Relaxed structures: Hf7ZrCN7

In Hf7ZrCN7, one N atom in 14 (site 1 of 7) was replaced by S or Cl. All runs used one cell of 32 atoms, in which the atoms and the lattice relaxed.

Hf7ZrCN7 (P1), relaxed in PBEsol:
32
Lattice="-1.3237 -3.1435 5.2789 -1.3247 3.1457 5.28 -9.8339 1.5728 -5.2657" pbc="T T T"
Hf -9.404 1.575 -1.414
C -2.624 0 -0.654
Hf -4.133 1.574 -0.098
N -11.134 -1.571 0.028
N -11.134 1.574 0.028
Zr -7.003 0 0.117
N -8.544 -1.571 0.682
N -8.544 1.574 0.683
Hf -10.063 0.003 1.22
Hf -10.064 3.148 1.221
N -5.913 -1.571 1.354
Hf -1.768 0 1.427
N -5.913 1.573 1.354
N -3.281 1.573 1.983
Hf -4.798 0.002 2.541
Hf -4.799 3.147 2.542
N -11.807 0.003 2.646
N -11.807 3.147 2.647
Hf -7.671 -1.572 2.755
Hf -7.671 1.572 2.756
N -9.208 0.002 3.293
N -9.208 3.146 3.293
N -6.589 0.002 3.935
Hf -10.728 1.576 3.865
N -6.59 3.147 3.935
Hf -2.439 -1.572 4.065
Hf -2.439 1.572 4.065
C -3.948 0.001 4.625
Hf -5.457 1.575 5.181
Zr -8.328 0.001 5.396
Hf -3.092 0.001 6.706
N -4.606 1.574 7.262

S substituting for N (site 1 of 7) in Hf7ZrCN7 (P1), 1 in 14, relaxed in PBEsol:
32
Lattice="-1.3367 -3.1704 5.3213 -1.3388 3.173 5.3224 -9.9491 1.5881 -5.3116" pbc="T T T"
N -7.94 0.025 -1.985
Hf -9.528 1.59 -1.437
C -2.679 0.001 -0.665
Hf -4.198 1.585 -0.101
S -11.28 -1.582 0.01
N -11.258 1.588 0.021
Zr -7.076 -0.002 0.119
N -8.602 -1.584 0.695
N -8.598 1.589 0.669
Hf -10.082 0.084 1.294
Hf -10.084 3.095 1.294
N -5.976 -1.583 1.368
N -5.982 1.588 1.363
Hf -1.921 0.001 1.495
N -3.352 1.608 1.982
Hf -4.899 0.003 2.553
Hf -4.863 3.176 2.562
N -11.938 0.003 2.661
N -11.939 3.176 2.662
Hf -7.747 -1.585 2.776
Hf -7.711 1.589 2.789
N -9.278 -0.02 3.338
Hf -10.718 1.59 3.827
Hf -2.565 -1.512 4.03
N -6.665 0.001 3.967
Hf -2.565 1.514 4.03
N -6.665 3.176 3.967
C -4.04 0.003 4.677
Hf -5.529 1.593 5.224
Zr -8.408 0.006 5.444
Hf -3.116 0.001 6.758
N -4.688 1.568 7.304

S substituting for N (site 1 of 7) in Hf7ZrCN7 (P1), 1 in 14, relaxed in r2SCAN:
32
Lattice="-1.344 -3.1885 5.3524 -1.3458 3.1911 5.3534 -10.0274 1.5968 -5.3489" pbc="T T T"
N -8.006 0.029 -2.004
Hf -9.602 1.598 -1.45
C -2.704 0.001 -0.672
Hf -4.222 1.594 -0.103
S -11.361 -1.591 0.004
N -11.341 1.597 0.015
Zr -7.134 -0.003 0.115
N -8.664 -1.594 0.7
N -8.667 1.598 0.668
Hf -10.154 0.09 1.3
Hf -10.156 3.107 1.299
N -6.016 -1.592 1.378
N -6.024 1.596 1.372
Hf -1.94 0.001 1.503
N -3.374 1.62 1.991
Hf -4.934 0.002 2.567
Hf -4.895 3.193 2.577
N -12.028 0.002 2.669
N -12.029 3.195 2.67
Hf -7.807 -1.594 2.787
Hf -7.767 1.598 2.803
N -9.352 -0.025 3.35
Hf -10.792 1.598 3.839
N -6.714 0.001 3.982
N -6.717 3.194 3.982
Hf -2.589 -1.519 4.05
Hf -2.59 1.521 4.05
C -4.067 0.003 4.706
Hf -5.56 1.602 5.252
Zr -8.471 0.007 5.471
Hf -3.138 0.001 6.794
N -4.716 1.574 7.344

Cl substituting for N (site 1 of 7) in Hf7ZrCN7 (P1), 1 in 14, relaxed in PBEsol:
32
Lattice="-1.3381 -3.1658 5.3142 -1.3393 3.1666 5.3144 -9.979 1.5849 -5.3101" pbc="T T T"
N -7.952 0.022 -1.985
Hf -9.56 1.585 -1.442
C -2.663 0.001 -0.659
Hf -4.217 1.58 -0.104
Cl -11.303 -1.58 0.008
N -11.293 1.585 0.013
Zr -7.091 -0.002 0.117
N -8.651 -1.583 0.681
N -8.617 1.586 0.666
Hf -10.091 0.099 1.3
Hf -10.094 3.072 1.299
N -5.997 -1.582 1.362
N -5.994 1.585 1.356
Hf -1.947 0.001 1.504
N -3.367 1.602 1.978
Hf -4.929 0 2.543
N -11.972 -0.001 2.649
N -11.972 3.171 2.649
Hf -4.881 3.168 2.554
Hf -7.762 -1.582 2.77
Hf -7.71 1.587 2.786
N -9.295 -0.019 3.33
Hf -10.727 1.585 3.8
Hf -2.588 -1.496 4.014
N -6.681 -0.002 3.962
Hf -2.588 1.498 4.014
N -6.67 3.17 3.961
C -4.055 0.001 4.665
Hf -5.547 1.588 5.212
Zr -8.424 0.006 5.433
Hf -3.113 0.001 6.749
N -4.707 1.565 7.291

Cl substituting for N (site 1 of 7) in Hf7ZrCN7 (P1), 1 in 14, relaxed in r2SCAN:
32
Lattice="-1.3483 -3.1852 5.346 -1.3487 3.1864 5.3466 -10.0563 1.5931 -5.3431" pbc="T T T"
N -8.015 0.026 -2
Hf -9.637 1.594 -1.453
C -2.687 0 -0.663
Hf -4.244 1.589 -0.104
Cl -11.388 -1.591 0.006
N -11.378 1.593 0.011
Zr -7.15 -0.005 0.116
N -8.715 -1.595 0.689
N -8.685 1.595 0.667
Hf -10.161 0.106 1.312
Hf -10.164 3.081 1.311
N -6.039 -1.592 1.375
N -6.037 1.594 1.368
Hf -1.974 0.002 1.516
N -3.392 1.614 1.99
Hf -4.97 0 2.559
Hf -4.914 3.188 2.573
N -12.065 -0.003 2.662
N -12.064 3.19 2.663
Hf -7.826 -1.593 2.784
Hf -7.763 1.596 2.804
N -9.369 -0.025 3.348
Hf -10.798 1.593 3.814
Hf -2.62 -1.501 4.035
N -6.732 -0.004 3.98
Hf -2.619 1.503 4.034
N -6.723 3.19 3.981
C -4.086 0.001 4.697
Hf -5.581 1.598 5.245
Zr -8.489 0.007 5.464
Hf -3.137 0.001 6.789
N -4.741 1.572 7.334
